Relaxed structures: LiO

In LiO, one Li atom in 36 (site 1 of 2) was replaced by Cr or Pb. All runs used one cell of 72 atoms, in which the atoms and the lattice relaxed.

Cr substituting for Li (site 1 of 2) in LiO (P63/mmc), 1 in 36, spin-polarized, relaxed in PBEsol:
{"group": "R-3m", "cell": {"a": 9.297, "c": 23.084}, "sites": [["Cr", "3a", 0, 0, 0], ["Li", "3b", 0, 0, 0.5], ["Li", "6c", 0, 0, 0.168], ["Li", "6c", 0, 0, 0.335], ["Li", "18f", 0, 0.3321, 0], ["Li", "18g", 0, 0.3328, 0.5], ["Li", "18h", 0.1032, 0.5516, 0.2483], ["Li", "18h", 0.1107, 0.2214, 0.9116], ["Li", "18h", 0.111, 0.5555, 0.9162], ["O", "18h", 0.1005, 0.201, 0.0429], ["O", "18h", 0.1085, 0.5542, 0.3827], ["O", "18h", 0.1102, 0.2203, 0.4494], ["O", "18h", 0.1103, 0.2206, 0.1222], ["O", "18h", 0.1106, 0.2212, 0.3836], ["O", "18h", 0.1109, 0.2217, 0.7819]]}

Cr substituting for Li (site 1 of 2) in LiO (P63/mmc), 1 in 36, spin-polarized, relaxed in r2SCAN+rVV10:
{"group": "R-3m", "cell": {"a": 9.254, "c": 23.01}, "sites": [["Cr", "3a", 0, 0, 0], ["Li", "3b", 0, 0, 0.5], ["Li", "6c", 0, 0, 0.1678], ["Li", "6c", 0, 0, 0.3342], ["Li", "18f", 0, 0.334, 0], ["Li", "18g", 0, 0.3324, 0.5], ["Li", "18h", 0.1046, 0.5523, 0.2493], ["Li", "18h", 0.1097, 0.5548, 0.5792], ["Li", "18h", 0.1111, 0.2222, 0.2496], ["O", "18h", 0.1046, 0.2092, 0.044], ["O", "18h", 0.1098, 0.2196, 0.121], ["O", "18h", 0.1098, 0.5549, 0.3831], ["O", "18h", 0.1105, 0.2209, 0.4497], ["O", "18h", 0.1106, 0.2212, 0.7828], ["O", "18h", 0.1107, 0.2215, 0.3833]]}

Pb substituting for Li (site 1 of 2) in LiO (P63/mmc), 1 in 36, spin-polarized, relaxed in r2SCAN:
{"group": "R-3m", "cell": {"a": 9.416, "c": 23.777}, "sites": [["Li", "3b", 0, 0, 0.5], ["Li", "6c", 0, 0, 0.1735], ["Li", "6c", 0, 0, 0.3337], ["Li", "18f", 0, 0.3438, 0], ["Li", "18g", 0, 0.3246, 0.5], ["Li", "18h", 0.1092, 0.2185, 0.5824], ["Li", "18h", 0.1095, 0.5548, 0.5743], ["Li", "18h", 0.1105, 0.5553, 0.9171], ["O", "18h", 0.1052, 0.5526, 0.7274], ["O", "18h", 0.1068, 0.5534, 0.7956], ["O", "18h", 0.1089, 0.5545, 0.3805], ["O", "18h", 0.1101, 0.2202, 0.3835], ["O", "18h", 0.1102, 0.2204, 0.7784], ["O", "18h", 0.1108, 0.2216, 0.4479], ["Pb", "3a", 0, 0, 0]]}

Pb substituting for Li (site 1 of 2) in LiO (P63/mmc), 1 in 36, spin-polarized, relaxed in PBEsol:
{"group": "R-3m", "cell": {"a": 9.447, "c": 23.659}, "sites": [["Li", "3b", 0, 0, 0.5], ["Li", "6c", 0, 0, 0.1734], ["Li", "6c", 0, 0, 0.3336], ["Li", "18f", 0, 0.3436, 0], ["Li", "18g", 0, 0.3244, 0.5], ["Li", "18h", 0.1093, 0.2185, 0.5825], ["Li", "18h", 0.1094, 0.5547, 0.5744], ["Li", "18h", 0.1105, 0.5553, 0.9169], ["O", "18h", 0.1057, 0.5529, 0.7275], ["O", "18h", 0.1069, 0.5534, 0.7958], ["O", "18h", 0.109, 0.5545, 0.3804], ["O", "18h", 0.11, 0.2201, 0.3834], ["O", "18h", 0.1102, 0.2204, 0.7783], ["O", "18h", 0.1108, 0.2217, 0.4479], ["Pb", "3a", 0, 0, 0]]}

Pb substituting for Li (site 1 of 2) in LiO (P63/mmc), 1 in 36, spin-polarized, relaxed in r2SCAN+rVV10:
{"group": "R-3m", "cell": {"a": 9.381, "c": 23.668}, "sites": [["Li", "3b", 0, 0, 0.5], ["Li", "6c", 0, 0, 0.1734], ["Li", "6c", 0, 0, 0.3338], ["Li", "18f", 0, 0.3434, 0], ["Li", "18g", 0, 0.3252, 0.5], ["Li", "18h", 0.1092, 0.2184, 0.5823], ["Li", "18h", 0.1096, 0.5548, 0.5744], ["Li", "18h", 0.1105, 0.5552, 0.9171], ["O", "18h", 0.1049, 0.5525, 0.7271], ["O", "18h", 0.107, 0.5535, 0.7957], ["O", "18h", 0.1086, 0.5543, 0.3805], ["O", "18h", 0.1101, 0.2201, 0.3833], ["O", "18h", 0.1103, 0.2205, 0.7788], ["O", "18h", 0.1108, 0.2217, 0.4481], ["Pb", "3a", 0, 0, 0]]}
